Relaxed structures: HfO2

The amount of Zr in HfO2 was varied, by putting it in place of one Hf atom in cells of 24 and 12 atoms. In each cell the atoms and the lattice relaxed.

Zr substituting for Hf in HfO2 (Pca21), 12.5% Zr, relaxed in PBE (Quantum ESPRESSO):
24
Lattice="-0.0023 5.0696 5.0999 -0.002 -5.0759 5.1061 5.2917 -5.0729 0.0009" pbc="T T T"
O 4.577 -5.423 1.965
O 3.853 -2.717 2.507
O 1.212 -2.352 2.499
Hf 5.118 -6.431 3.779
Hf 2.468 -3.725 3.774
Hf 5.113 -1.354 3.771
Hf 2.471 1.348 3.773
O 3.362 -5.414 4.511
O 0.718 -4.734 4.501
O 3.367 -0.338 4.515
O 0.715 0.34 4.505
O 1.43 -2.345 5.046
O 1.424 2.722 5.049
O 4.067 -7.794 5.053
O 4.072 -2.726 5.054
Hf 2.817 -6.427 6.324
Zr 0.162 -3.733 6.333
Hf 2.814 -1.36 6.324
Hf 0.171 1.346 6.322
O 4.577 -5.421 7.06
O 1.935 -4.739 7.067
O 1.932 0.339 7.054
O 3.859 -2.732 7.605
O 1.218 -2.351 7.606

Zr substituting for Hf in HfO2 (Pca21), 25% Zr, relaxed in PBE (Quantum ESPRESSO):
12
Lattice="-0.0005 5.0767 -0.0064 -0.0044 -0.0065 5.1067 5.2959 -0.0005 -0.0046" pbc="T T T"
Zr 0.163 1.34 1.225
Hf 2.817 3.718 1.212
O 1.941 0.335 1.957
O 4.582 4.724 1.954
O 3.852 2.354 2.502
O 1.213 2.722 2.495
Hf 2.469 1.346 3.772
Hf 5.117 3.714 3.77
O 0.719 0.336 4.499
O 3.37 4.74 4.513
O 4.069 2.352 5.048
O 1.428 2.727 5.042
